Crystal record: Nb2BAs (P63/mmc)

This crystal was derived from Nb2CAs (P63/mmc) by replacing C by B.

Method
The geometry is from PBEsol (VASP, 520 eV cutoff) under symmetry constraints. Values from the machine-learned potential PET-OMAD-S follow a separate relaxation.

Computing times, on virtual CPUs of a shared server
Method | k-points | One run
PBEsol (VASP) | 12×12×3 | 73 s on 1 CPU
rSCAN (VASP) | 12×12×3 | 3.4 min on 1 CPU
PET-OMAD-S | n/a | under 1 s on 1 CPU
One run is the wall time to compute the 8-atom cell from scratch, at fixed geometry with those k-points, plus any analysis of its bands, orbitals and charges, which differs between methods.

The thermal expansion is from quasi-harmonic theory to first order, for the perfect crystal. Against 85 measured crystals, PBEsol's mean coefficient was typically 8% off in insulators and 12% in metals, mostly too low, and one time in ten a quarter off or more. The phonons were computed in supercells, with k-meshes of their own and a smearing of 0.3 eV. The learned potential's expansion is only a rough guide: typically 10% off PBEsol's, and at times a third or more. A metal's electrons add a small part, which the learned potential leaves out. The heat capacity is that of harmonic phonons and any free electrons at the static lattice, with the work of expansion. Against 97 measured crystals, PBEsol's heat capacity was typically 1.5% off, and one time in ten 5% or more.

Structure
The crystal is hexagonal (P63/mmc). Its primitive cell in extended XYZ format, in Å:
8
Lattice="3.347 0 0 -1.6735 2.8986 0 0 0 11.9941" pbc="T T T"
B 0 0 5.997
B 0 0 0
As 1.673 0.966 2.999
As 0 1.932 8.996
Nb 0 1.932 4.791
Nb 1.673 0.966 10.789
Nb 1.673 0.966 7.203
Nb 0 1.932 1.206

Properties
Formation energy (eV/atom): PBEsol gives −0.758, PET-OMAD-S gives −0.735
Volume per atom (Å³): PBEsol gives 14.55, PET-OMAD-S gives 14.61
Mean linear thermal expansion coefficient at 300 K (10⁻⁶/K): PBEsol gives 5.54, PET-OMAD-S gives 6.24
Heat capacity at constant pressure at 300 K (J/(K·mol of atoms)): PBEsol gives 20.8, PET-OMAD-S gives 21.0

It has no band gap in PBEsol, and the states at the Fermi level are mainly Nb d.

Stability
At 0 K, PBEsol finds no imaginary vibration at the zone centre.